Relaxed structures: Hf2Ti2CrC5

Biaxial strain was applied to Hf2Ti2CrC5 in the (0001) plane. Positive strain is tensile. Indices refer to the conventional cell of the ordered crystal (R-3m). The atoms and the rest of the lattice relaxed, so that the only stress is the imposed one.

Hf2Ti2CrC5 (R-3m), -2% biaxial strain in the (0001) plane, relaxed in PBEsol (VASP):
{"group": "R-3m", "cell": {"a": 3.039, "c": 38.089}, "sites": [["C", "3b", 0, 0, 0.5], ["C", "6c", 0, 0, 0.1014], ["C", "6c", 0, 0, 0.3047], ["Cr", "3a", 0, 0, 0], ["Hf", "6c", 0, 0, 0.3986], ["Ti", "6c", 0, 0, 0.1992]]}

Hf2Ti2CrC5 (R-3m), -1% biaxial strain in the (0001) plane, relaxed in PBEsol (VASP):
{"group": "R-3m", "cell": {"a": 3.07, "c": 37.846}, "sites": [["C", "3b", 0, 0, 0.5], ["C", "6c", 0, 0, 0.1014], ["C", "6c", 0, 0, 0.3048], ["Cr", "3a", 0, 0, 0], ["Hf", "6c", 0, 0, 0.3985], ["Ti", "6c", 0, 0, 0.1992]]}

Hf2Ti2CrC5 (R-3m), +1% biaxial strain in the (0001) plane, relaxed in PBEsol (VASP):
{"group": "R-3m", "cell": {"a": 3.132, "c": 37.384}, "sites": [["C", "3b", 0, 0, 0.5], ["C", "6c", 0, 0, 0.1012], ["C", "6c", 0, 0, 0.3048], ["Cr", "3a", 0, 0, 0], ["Hf", "6c", 0, 0, 0.3983], ["Ti", "6c", 0, 0, 0.1993]]}

Hf2Ti2CrC5 (R-3m), +2% biaxial strain in the (0001) plane, relaxed in PBEsol (VASP):
{"group": "R-3m", "cell": {"a": 3.163, "c": 37.158}, "sites": [["C", "3b", 0, 0, 0.5], ["C", "6c", 0, 0, 0.1011], ["C", "6c", 0, 0, 0.3048], ["Cr", "3a", 0, 0, 0], ["Hf", "6c", 0, 0, 0.3982], ["Ti", "6c", 0, 0, 0.1993]]}

Hf2Ti2CrC5 (R-3m), +2% biaxial strain in the (0001) plane, other dimensions held, relaxed in PBEsol (VASP):
{"group": "R-3m", "cell": {"a": 3.163, "c": 37.612}, "sites": [["C", "3b", 0, 0, 0.5], ["C", "6c", 0, 0, 0.1011], ["C", "6c", 0, 0, 0.3047], ["Cr", "3a", 0, 0, 0], ["Hf", "6c", 0, 0, 0.3982], ["Ti", "6c", 0, 0, 0.1994]]}
